Crystal record: CuAgSi4As6 (Cm)

CuAgSi4As6 was built from CuSi2P3 (Imm2) by replacing 50% of the Cu by Ag in an ordered pattern, then replacing P by As.

Structure relaxed by PBEsol in our DFT code. Relaxed separately: the machine-learned potential SevenNet-0.

Computing times, on virtual CPUs of a shared AMD EPYC server
Method | k-points | One run
PBEsol (our DFT code) | 6×6×5 | 3 min on 1 CPU
r2SCAN (GPAW) | 6×6×5 | not given
SevenNet-0 | n/a | under 1 s on 1 CPU
One run is the wall time to compute the 12-atom cell from scratch, at fixed geometry with those k-points, plus any analysis of its bands, orbitals and charges, which differs between methods.

data_CuAgSi4As6
_symmetry_space_group_name_H-M 'Cm'
_symmetry_Int_Tables_number 8
_cell_length_a 6.833
_cell_length_b 11.665
_cell_length_c 6.83
_cell_angle_alpha 90
_cell_angle_beta 110.7
_cell_angle_gamma 90
loop_
_atom_site_label
_atom_site_fract_x
_atom_site_fract_y
_atom_site_fract_z
Si1 0.4949 0.3335 0.5059
Si2 0.4945 0.1636 0.0063
As1 0.3912 0 0.1354
As2 0.8646 0 0.6057
As3 0.3688 0.3266 0.13
As4 0.3752 0.1638 0.6275
Ag1 0.0007 0 0.9963
Cu1 0.4978 0 0.5019

Cu has 4 As at 2.35 to 2.37 Å; Si has 4 As at 2.31 to 2.43 Å; Ag has 4 As at 2.50 to 2.51 Å.

Property | Method and value
Formation energy (eV/atom) | PBEsol gives 0.000, SevenNet-0 gives −0.044
Volume per atom (Å³) | PBEsol gives 21.22, SevenNet-0 gives 22.01
Bulk modulus (GPa) | SevenNet-0 gives 61

It has no band gap in PBEsol.

At 0 K, SevenNet-0 finds no imaginary vibration at the zone centre.